Computed properties of Ir4Pd2InGa5 (I4/mmm)

Ir4Pd2InGa5 was derived from Ir2PdGa3 (P4/mmm) by replacing 16.7% of the Ga by In in an ordered pattern.

r2SCAN: meta-GGA DFT (our DFT code), gave the structure
HSE06: hybrid DFT (our DFT code), relaxed for itself
PBEsol: plane-wave DFT (our DFT code), relaxed for itself
PET-OMAD-S: machine-learned potential, relaxed for itself

Computing times, on virtual CPUs of a shared AMD EPYC server
Method | k-points | One run
r2SCAN (our DFT code) | 7×7×7 | 84 s on 1 CPU
PBEsol (our DFT code) | 7×7×7 | 56 s on 1 CPU
SCAN (VASP) | 7×7×7 | not given
HSE06 (our DFT code) | 7×7×7 | 2.2 min on 12 CPUs
PET-OMAD-S | n/a | under 1 s on 1 CPU
One run is the wall time to compute the 12-atom cell from scratch, at fixed geometry with those k-points, plus any analysis of its bands, orbitals and charges, which differs between methods.

HSE06 tends to make a metal's bands too wide and its moments too large, so a GGA is often nearer to measurement. The density of states is a broadened average over interpolated bands, and can be 20% or more from the value at the Fermi level itself.

data_Ir4Pd2InGa5
_symmetry_space_group_name_H-M 'I4/mmm'
_symmetry_Int_Tables_number 139
_cell_length_a 4.161
_cell_length_b 4.161
_cell_length_c 20.281
_cell_angle_alpha 90
_cell_angle_beta 90
_cell_angle_gamma 90
loop_
_atom_site_label
_atom_site_fract_x
_atom_site_fract_y
_atom_site_fract_z
In1 0 0 0.5
Ga1 0 0 0
Ga2 0 0 0.334
Ga3 0 0 0.1657
Pd1 0 0.5 0.25
Ir1 0 0.5 0.0902

Property | r2SCAN | HSE06 | PBEsol | PET-OMAD-S
Formation energy (eV/atom) | −0.422 | −0.570 | −0.400 | −0.402
Volume per atom (Å³) | 14.63 | 14.60 | 14.48 | 14.50
Bulk modulus (GPa) | n/a | n/a | 201 | 181
Density of states within 0.4 eV of E_F (states/eV per atom) | 0.26 | 0.20 | 0.29 | n/a
Shear modulus (GPa) | n/a | n/a | 59 | 52
Debye temperature from elasticity (K) | n/a | n/a | 284 | 268

It has no band gap in r2SCAN. It has none in HSE06 either.

At 0 K, r2SCAN finds no imaginary vibration at the zone centre. Its r2SCAN energy of mixing from Ir2PdGa3 and Ir2PdIn3 in the P4/mmm structure is +30 meV/atom.